Computed properties of PdCu7In4 (P-3m1)

This crystal was modelled from NiCu7In4 (P-3m1; itself made from Cu2In by substitution) by replacing Ni by Pd.

r2SCAN: meta-GGA DFT (VASP), gave the structure
PBEsol: plane-wave DFT (Quantum ESPRESSO), relaxed for itself
PET-OMat-S: machine-learned potential, relaxed for itself

Computing times, on virtual CPUs of a shared Intel Xeon server
Method | k-points | One run
r2SCAN (VASP) | 8×8×3 | not given
r2SCAN (GPAW) | 8×8×3 | 16 min on 8 CPUs
PBEsol (Quantum ESPRESSO) | 8×8×3 | not given
PET-OMat-S | n/a | under 1 s on 1 CPU
One run is the wall time to compute the 12-atom cell from scratch, at fixed geometry with those k-points, plus any analysis of its bands, orbitals and charges, which differs between methods.

A machine-learned potential finds that this structure, once disturbed, distorts and gains at least 19 meV per atom. The density of states is a broadened average over interpolated bands, and can be 20% or more from the value at the Fermi level itself.

Property | Method and value
Formation energy (eV/atom) | r2SCAN gives −0.050, PBEsol gives −0.046, PET-OMat-S gives −0.024
Volume per atom (Å³) | r2SCAN gives 15.02, PBEsol gives 14.66, PET-OMat-S gives 15.42
Density of states within 0.4 eV of E_F (states/eV per atom) | r2SCAN gives 0.22, PBEsol gives 0.23

It has no band gap in r2SCAN.

At 0 K, PET-OMat-S finds almost no stiffness against one strain.

Trigonal, P-3m1 (No. 164), with a = 4.368 Å, c = 10.912 Å
Pd 1b (0, 0, 1/2)
Cu 2c (0, 0, 0.2438), 1a (0, 0, 0), 2d (1/3, 2/3, 0.1575), 2d (2/3, 1/3, 0.3378)
In 2d (2/3, 1/3, 0.0986), 2d (1/3, 2/3, 0.3982)